Crystal record: Pt3SSe2Te3 (Cm)

The starting structure is that of PtSe2 (P-3m1), with 1/2 of the Se replaced by Te and 1/6 of the Se replaced by S in one ordered arrangement.

The geometry is from r2SCAN+rVV10 (our DFT code, 500 eV cutoff) under symmetry constraints. Single-point runs followed with the hybrid HSE06 (our DFT code). Values from rVV10 (our DFT code) follow a separate relaxation.

Computing times, on virtual CPUs of a shared AMD EPYC server
Method | k-points | One run
r2SCAN+rVV10 (our DFT code) | 9×9×4 | 2.6 min on 2 CPUs
r2SCAN+rVV10 (VASP) | 9×9×4 | not given
rVV10 (our DFT code) | 9×9×4 | 2.7 min on 1 CPU
r2SCAN+rVV10 (our DFT code, second run) | 9×9×4 | 1.8 min on 2 CPUs
OFR2 (VASP) | 9×9×4 | not given
HSE06 (our DFT code) | 9×9×4 | 3.4 min on 12 CPUs
One run is the wall time to compute the 9-atom cell from scratch, at fixed geometry with those k-points, plus any analysis of its bands, orbitals and charges, which differs between methods.

The formation energy's elemental references include the S8 molecule. HSE06 tends to make a metal's bands too wide and its moments too large, so a GGA is often nearer to measurement. The density of states is a broadened average over interpolated bands, and can be 20% or more from the value at the Fermi level itself.

data_Pt3SSe2Te3
_symmetry_space_group_name_H-M 'Cm'
_symmetry_Int_Tables_number 8
_cell_length_a 12.211
_cell_length_b 3.877
_cell_length_c 8.454
_cell_angle_alpha 90
_cell_angle_beta 94.14
_cell_angle_gamma 90
loop_
_atom_site_label
_atom_site_fract_x
_atom_site_fract_y
_atom_site_fract_z
S1 0.6341 0 0.0352
Se1 0.978 0 0.6937
Se2 0.3073 0 0.3543
Te1 0.6917 0 0.6401
Te2 0.0202 0 0.3133
Te3 0.3579 0 0.9746
Pt1 0.0046 0 0.0006
Pt2 0.339 0 0.6611
Pt3 0.6671 0 0.3272

Method | Formation energy (eV/atom) | Volume per atom (Å³) | Density of states at E_F (states/eV per atom)
r2SCAN+rVV10 | −0.417 | 22.18 | 0.26
HSE06 | n/a | n/a | 0.19
rVV10 | −0.348 | 23.45 | 0.31

It has no band gap in r2SCAN+rVV10, and the states at the Fermi level are mainly Te p and Pt d. It has none in HSE06 either.